Relaxed structures: NaLiBe2Sb2

A uniaxial stress strained NaLiBe2Sb2 along [11-20]. Positive strain is tensile. Indices refer to the conventional cell of the ordered crystal (P-3m1). The atoms and the rest of the lattice relaxed, so that the only stress is the imposed one.

NaLiBe2Sb2 (P-3m1), relaxed in AM05 (VASP):
{"group": "P-3m1", "cell": {"a": 4.14, "c": 7.918}, "sites": [["Be", "2d", "1/3", "2/3", 0.3723], ["Li", "1b", 0, 0, 0.5], ["Na", "1a", 0, 0, 0], ["Sb", "2d", "1/3", "2/3", 0.7191]]}

NaLiBe2Sb2 (P-3m1), relaxed in HSE06 (our DFT code):
{"group": "P-3m1", "cell": {"a": 4.134, "c": 8.067}, "sites": [["Be", "2d", "1/3", "2/3", 0.3542], ["Li", "1b", 0, 0, 0.5], ["Na", "1a", 0, 0, 0], ["Sb", "2d", "1/3", "2/3", 0.7181]]}

NaLiBe2Sb2 (P-3m1), +1.2% uniaxial strain along [11-20], relaxed in PBEsol (our DFT code):
{"group": "C2/m", "cell": {"a": 7.131, "b": 4.178, "c": 7.865, "beta": 90.61}, "sites": [["Be", "4i", 0.1648, 0.5, 0.6338], ["Li", "2c", 0, 0, 0.5], ["Na", "2a", 0, 0, 0], ["Sb", "4i", 0.1684, 0.5, 0.2803]]}

NaLiBe2Sb2 (P-3m1), +1.2% uniaxial strain along [11-20], relaxed in AM05 (VASP):
{"group": "C2/m", "cell": {"a": 7.152, "b": 4.19, "c": 7.898, "beta": 90.66}, "sites": [["Be", "4i", 0.1644, 0.5, 0.6278], ["Li", "2c", 0, 0, 0.5], ["Na", "2a", 0, 0, 0], ["Sb", "4i", 0.1687, 0.5, 0.2808]]}

NaLiBe2Sb2 (P-3m1), +2.4% uniaxial strain along [11-20], relaxed in PBEsol (our DFT code):
{"group": "C2/m", "cell": {"a": 7.114, "b": 4.228, "c": 7.839, "beta": 91.2}, "sites": [["Be", "4i", 0.1628, 0.5, 0.6331], ["Li", "2c", 0, 0, 0.5], ["Na", "2a", 0, 0, 0], ["Sb", "4i", 0.1701, 0.5, 0.2802]]}

NaLiBe2Sb2 (P-3m1), +2.4% uniaxial strain along [11-20], relaxed in AM05 (VASP):
{"group": "C2/m", "cell": {"a": 7.133, "b": 4.24, "c": 7.878, "beta": 91.31}, "sites": [["Be", "4i", 0.1622, 0.5, 0.6275], ["Li", "2c", 0, 0, 0.5], ["Na", "2a", 0, 0, 0], ["Sb", "4i", 0.1705, 0.5, 0.2807]]}

NaLiBe2Sb2 (P-3m1), +2.4% uniaxial strain along [11-20], relaxed in r2SCAN (our DFT code):
{"group": "C2/m", "cell": {"a": 7.158, "b": 4.227, "c": 8.089, "beta": 90.5}, "sites": [["Be", "4i", 0.1658, 0.5, 0.6576], ["Li", "2c", 0, 0, 0.5], ["Na", "2a", 0, 0, 0], ["Sb", "4i", 0.1681, 0.5, 0.2796]]}

NaLiBe2Sb2 (P-3m1), +2.4% uniaxial strain along [11-20], relaxed in HSE06 (our DFT code):
{"group": "C2/m", "cell": {"a": 7.132, "b": 4.234, "c": 7.995, "beta": 90.85}, "sites": [["Be", "4i", 0.1645, 0.5, 0.6416], ["Li", "2c", 0, 0, 0.5], ["Na", "2a", 0, 0, 0], ["Sb", "4i", 0.1689, 0.5, 0.282]]}

NaLiBe2Sb2 (P-3m1), +3.6% uniaxial strain along [11-20], relaxed in PBEsol (our DFT code):
{"group": "C2/m", "cell": {"a": 7.098, "b": 4.277, "c": 7.811, "beta": 91.77}, "sites": [["Be", "4i", 0.1609, 0.5, 0.632], ["Li", "2c", 0, 0, 0.5], ["Na", "2a", 0, 0, 0], ["Sb", "4i", 0.1716, 0.5, 0.2801]]}

NaLiBe2Sb2 (P-3m1), +3.6% uniaxial strain along [11-20], relaxed in AM05 (VASP):
{"group": "C2/m", "cell": {"a": 7.115, "b": 4.289, "c": 7.856, "beta": 92.01}, "sites": [["Be", "4i", 0.1598, 0.5, 0.6266], ["Li", "2c", 0, 0, 0.5], ["Na", "2a", 0, 0, 0], ["Sb", "4i", 0.1724, 0.5, 0.2807]]}

NaLiBe2Sb2 (P-3m1), +3.6% uniaxial strain along [11-20], relaxed in HSE06 (our DFT code):
{"group": "C2/m", "cell": {"a": 7.118, "b": 4.283, "c": 7.963, "beta": 91.27}, "sites": [["Be", "4i", 0.1631, 0.5, 0.6398], ["Li", "2c", 0, 0, 0.5], ["Na", "2a", 0, 0, 0], ["Sb", "4i", 0.1701, 0.5, 0.2819]]}

NaLiBe2Sb2 (P-3m1), +3.6% uniaxial strain along [11-20], other dimensions held, relaxed in PBEsol (our DFT code):
{"group": "C2/m", "cell": {"a": 7.151, "b": 4.277, "c": 7.886, "beta": 90.0}, "sites": [["Be", "4i", 0.163, 0.5, 0.6336], ["Li", "2c", 0, 0, 0.5], ["Na", "2a", 0, 0, 0], ["Sb", "4i", 0.1715, 0.5, 0.2817]]}

NaLiBe2Sb2 (P-3m1), +3.6% uniaxial strain along [11-20], other dimensions held, relaxed in AM05 (VASP):
{"group": "C2/m", "cell": {"a": 7.171, "b": 4.289, "c": 7.917, "beta": 90.0}, "sites": [["Be", "4i", 0.1625, 0.5, 0.628], ["Li", "2c", 0, 0, 0.5], ["Na", "2a", 0, 0, 0], ["Sb", "4i", 0.1719, 0.5, 0.2821]]}

NaLiBe2Sb2 (P-3m1), +3.6% uniaxial strain along [11-20], other dimensions held, relaxed in HSE06 (our DFT code):
{"group": "C2/m", "cell": {"a": 7.161, "b": 4.283, "c": 8.072, "beta": 90.0}, "sites": [["Be", "4i", 0.1638, 0.5, 0.6436], ["Li", "2c", 0, 0, 0.5], ["Na", "2a", 0, 0, 0], ["Sb", "4i", 0.1708, 0.5, 0.2835]]}
